Co2FeAl3O8 (R-3m)

The starting structure is that of Mn2Cr3FeO8 (R-3m), with Mn replaced by Co, and Cr replaced by Al.

VASP relaxed the atoms and the lattice in PBE+U, with PBE PAW potentials (O, Al, Fe_pv, Co), a 520 eV cutoff, Gaussian smearing of 0.05 eV, U = 5.3 eV on Fe d, U = 3.32 eV on Co d and 5×5×5 k-points along the computed cell's own vectors. r2SCAN was run once at that geometry, with no U, from the same starting spins. The spins are collinear and spin–orbit coupling is left out, so no moment has an orbital part. An atom's moment is the part within a sphere round it, so the atoms' moments needn't add up to the cell's. In a test, such moments on V to Ni lay typically 0.2 to 0.4 μB from measured ordered moments. In a test, a search of spin orders like the one below ended with antiparallel spins for three in four known antiferromagnets, and with parallel ones for seven in eight ferromagnets.

Computing times, on virtual CPUs of a shared server
Method | k-points | Work | Runs | Total CPU time
PBE+U (VASP) | 5×5×5 | 1 cell of 28 atoms, relaxed | 16 | 7.4 h
r2SCAN (VASP) | 5×5×5 | 1 cell of 28 atoms, fixed geometry | 1 | 79 min
A total includes any relaxation, mostly from another method's geometry, and further runs for band edges, spin states, other properties or references, whose cells and meshes can differ.

The PBE+U formation energy is against the pure elements, each relaxed by the same method but with no U on Fe or Co. It includes the fitted corrections of Wang et al. (2021) that the Materials Project uses: −0.687 eV for each O, −2.256 eV for each Fe and −1.638 eV for each Co. In a test on known compounds, such values lay typically 0.05 eV per atom from measured enthalpies, and over 0.18 in one case of ten. It doesn't show whether the crystal is stable against other compounds.

The crystal is trigonal (R-3m). Its 28-atom cell in JSON:
{"lattice_angstrom": [[5.8094, 0.0, 0.0], [-2.9047, -5.0311, 0.0], [-2.9047, 1.677, -9.6587]], "species": ["O", "O", "O", "O", "O", "O", "O", "O", "O", "O", "O", "O", "O", "O", "O", "O", "Al", "Al", "Al", "Al", "Al", "Al", "Fe", "Fe", "Co", "Co", "Co", "Co"], "fractional": [[0.7641, 0.8821, 0.6462], [0.2359, 0.6179, 0.8538], [0.7562, 0.6051, 0.3614], [0.2103, 0.6051, 0.3614], [0.7562, 0.1511, 0.3614], [0.2438, 0.8949, 0.1386], [0.7897, 0.8949, 0.1386], [0.2438, 0.3489, 0.1386], [0.7641, 0.3821, 0.1462], [0.2359, 0.1179, 0.3538], [0.7562, 0.1051, 0.8614], [0.2103, 0.1051, 0.8614], [0.7562, 0.6511, 0.8614], [0.2438, 0.3949, 0.6386], [0.7897, 0.3949, 0.6386], [0.2438, 0.8489, 0.6386], [0.0, 0.75, 0.75], [0.5, 0.75, 0.75], [0.0, 0.25, 0.75], [0.0, 0.25, 0.25], [0.5, 0.25, 0.25], [0.0, 0.75, 0.25], [0.0, 0.0, 0.0], [0.0, 0.5, 0.5], [0.3747, 0.6873, 0.062], [0.6253, 0.8127, 0.438], [0.3747, 0.1873, 0.562], [0.6253, 0.3127, 0.938]]}

Spin moments in μB, in the same order of atoms:
PBE+U: 0.03 −0.03 −0.04 −0.04 −0.04 0.04 0.04 0.04 −0.03 0.03 0.04 0.04 0.04 −0.04 −0.04 −0.04 0.00 0.00 0.00 0.00 0.00 0.00 4.26 −4.26 −2.68 2.68 2.68 −2.68
r2SCAN: 0.05 −0.05 −0.04 −0.04 −0.04 0.04 0.04 0.04 −0.05 0.05 0.04 0.04 0.04 −0.04 −0.04 −0.04 0.00 0.00 0.00 0.00 0.00 0.00 4.09 −4.09 −2.61 2.61 2.61 −2.61

Net spin moment of the 28-atom cell: PBE+U gives 0.00 μB, r2SCAN gives 0.00 μB
Formation energy: PBE+U gives −2.555 eV/atom
Volume: PBE+U gives 10.08 Å³ per atom

In PBE+U the state given has antiparallel spins that cancel, and a gap at the computed k-points. Its spins started with sizes of 5 μB on Fe and 0.6 μB on Co. The cell was doubled to hold this order. The crystal was first relaxed from a start with parallel spins, and two other patterns of signs were then tried at that geometry. The lower lay 47 meV per atom of Co or Fe below the first state, so it was relaxed in its turn and is the one given. The first had parallel spins, with a net moment of 22.00 μB for this cell. An order that wasn't tried may lie lower. The relaxation kept the symmetry of the atoms and their starting spins. Any distortions of under 0.02 Å were then averaged out.